Relaxed structures: Ca3VO4

In Ca3VO4, every V atom was replaced by Nb or Ta. Each began in the structure of Ca3VO4, and the atoms and the lattice relaxed within its symmetry.

Ca3TaO4 (Pm-3m), held on the lattice of Ca3VO4, relaxed in PBEsol:
{"group": "Pm-3m", "cell": {"a": 4.628}, "sites": [["Ca", "3c", 0, 0.5, 0.5], ["O", "1b", 0.5, 0.5, 0.5], ["O", "3d", 0, 0, 0.5], ["Ta", "1a", 0, 0, 0]]}
